Relaxed structures: Ru2IrNi2Al5

Films of Ru2IrNi2Al5 with (110) faces were cut to different thicknesses. Each has the bulk's composition, and bare surfaces. The in-plane lattice was held at the bulk's, and all atoms relaxed.

The (110) surface of Ru2IrNi2Al5 (P4mm), 4.2 Å film, relaxed in PBEsol (Quantum ESPRESSO):
20
Lattice="4.1973 0 0 0 14.3761 0 0 0 15.0988" pbc="T T F"
Al 0 4.341 6.441
Al 0 7.12 6.407
Ru 2.099 0.078 6.512
Al 0 1.524 6.486
Ir 2.099 8.503 6.54
Al 0 9.994 6.462
Ru 2.099 11.486 6.507
Al 0 12.957 6.525
Ni 2.099 2.996 6.639
Ni 2.099 5.694 6.642
Ni 0 2.996 8.46
Ni 0 5.694 8.457
Ru 0 0.078 8.586
Al 2.099 1.524 8.613
Ir 0 8.503 8.559
Al 2.099 9.994 8.637
Ru 0 11.486 8.592
Al 2.099 12.957 8.573
Al 2.099 4.341 8.658
Al 2.099 7.12 8.692

The (110) surface of Ru2IrNi2Al5 (P4mm), 6.3 Å film, relaxed in PBEsol (Quantum ESPRESSO):
30
Lattice="4.1973 0 0 0 14.3761 0 0 0 17.1976" pbc="T T F"
Al 0 7.103 6.385
Ru 2.099 0.112 6.524
Al 0 1.528 6.487
Al 0 4.328 6.473
Al 0 10.017 6.45
Ru 2.099 11.488 6.516
Al 0 12.972 6.521
Ni 2.099 5.673 6.636
Ir 2.099 8.501 6.578
Ni 2.099 2.982 6.652
Ru 0 0.118 8.599
Al 2.099 1.497 8.599
Ni 0 2.984 8.599
Al 2.099 4.325 8.599
Ni 0 5.686 8.599
Al 2.099 7.078 8.599
Ir 0 8.484 8.599
Al 2.099 10.057 8.599
Ru 0 11.471 8.599
Al 2.099 12.969 8.599
Ni 2.099 2.982 10.545
Ni 2.099 5.673 10.562
Ir 2.099 8.501 10.619
Ru 2.099 0.112 10.673
Al 0 1.528 10.711
Al 0 4.328 10.725
Al 0 10.017 10.748
Ru 2.099 11.488 10.682
Al 0 12.972 10.676
Al 0 7.103 10.812

The (110) surface of Ru2IrNi2Al5 (P4mm), 8.4 Å film, relaxed in PBEsol (Quantum ESPRESSO):
40
Lattice="4.1973 0 0 0 14.3761 0 0 0 19.2963" pbc="T T F"
Al 0 7.092 6.395
Al 0 10.014 6.44
Ru 2.099 0.115 6.498
Al 0 1.539 6.484
Al 0 4.321 6.487
Ru 2.099 11.498 6.498
Al 0 12.988 6.5
Ni 2.099 2.99 6.64
Ni 2.099 5.668 6.631
Ir 2.099 8.489 6.592
Ru 0 0.123 8.614
Al 2.099 1.498 8.579
Ni 0 2.973 8.647
Al 2.099 4.309 8.609
Ni 0 5.668 8.631
Al 2.099 7.059 8.594
Ir 0 8.495 8.637
Al 2.099 10.076 8.581
Ru 0 11.488 8.604
Al 2.099 12.983 8.587
Ni 2.099 2.973 10.649
Ru 2.099 0.123 10.682
Al 0 1.498 10.718
Al 0 4.309 10.687
Ni 2.099 5.668 10.666
Al 0 7.059 10.703
Ir 2.099 8.495 10.659
Al 0 10.076 10.715
Ru 2.099 11.488 10.692
Al 0 12.983 10.71
Ni 0 2.99 12.656
Ni 0 5.668 12.666
Ir 0 8.489 12.704
Ru 0 0.115 12.799
Al 2.099 1.539 12.812
Al 2.099 4.321 12.809
Ru 0 11.498 12.798
Al 2.099 12.988 12.796
Al 2.099 7.092 12.901
Al 2.099 10.014 12.856
